Crystal record: CsRbRuCl4Br2 (I-4m2)

CsRbRuCl4Br2 was derived from Rb2RuCl4Br2 (I4/mmm) by replacing 50% of the Rb by Cs in an ordered pattern.

The geometry is from PBEsol (our DFT code, 420 eV cutoff) under symmetry constraints. Values from the machine-learned potential MACE-MPA-0 follow a separate relaxation.

Computing times, on virtual CPUs of a shared AMD EPYC server
Method | k-points | One run
PBEsol (our DFT code) | 6×6×6 | 97 s on 1 CPU
r2SCAN (our DFT code) | 6×6×6 | 83 s on 1 CPU
rMS-RPBEl (VASP) | 6×6×6 | not given
MACE-MPA-0 | n/a | under 1 s on 1 CPU
One run is the wall time to compute the 9-atom cell from scratch, at fixed geometry with those k-points, plus any analysis of its bands, orbitals and charges, which differs between methods.

PBEsol often misses the gap of magnetic compounds like this one. The formation energy's elemental references include the Br2 molecule. Bulk CsRbRuCl4Br2 was computed with parallel spins. At its relaxed geometry under PBEsol, the lower of two antiparallel starts ends about 20 meV per magnetic atom higher, and no other order was tried. A review of the runs doubts the band gap from r2SCAN (our DFT code), as the run may have ended in a false, metastable or unconverged electronic or spin state.

Formation energy (eV/atom): PBEsol gives −1.255, MACE-MPA-0 gives −1.307
Spin moment per atom (μB): PBEsol gives 0.22
Volume per atom (Å³): PBEsol gives 28.96, MACE-MPA-0 gives 33.24
Bulk modulus (GPa): PBEsol gives 13, MACE-MPA-0 gives 8

It has no band gap in PBEsol, and the states at the Fermi level are mainly Ru d. rMS-RPBEl in the program VASP disagrees on the volume per atom, giving 37.56 Å³. LDA in the program VASP disagrees on the volume per atom, giving 26.31 Å³. The hybrid HSE06 in our DFT code has no result, as its electronic state failed the program's own checks. The hybrid HSE06 in the program VASP has no result, as it failed a test of convergence.

At 0 K, PBEsol finds no imaginary vibration at the zone centre, though r2SCAN in our DFT code finds it unstable, with imaginary vibration at the zone centre (down to 80i cm⁻¹).

data_CsRbRuCl4Br2
_symmetry_space_group_name_H-M 'I-4m2'
_symmetry_Int_Tables_number 119
_cell_length_a 7.26
_cell_length_b 7.26
_cell_length_c 9.89
_cell_angle_alpha 90
_cell_angle_beta 90
_cell_angle_gamma 90
loop_
_atom_site_label
_atom_site_fract_x
_atom_site_fract_y
_atom_site_fract_z
Cl1 0.2263 0.2263 0
Br1 0 0 0.2498
Cs1 0 0.5 0.25
Rb1 0.5 0 0.25
Ru1 0 0 0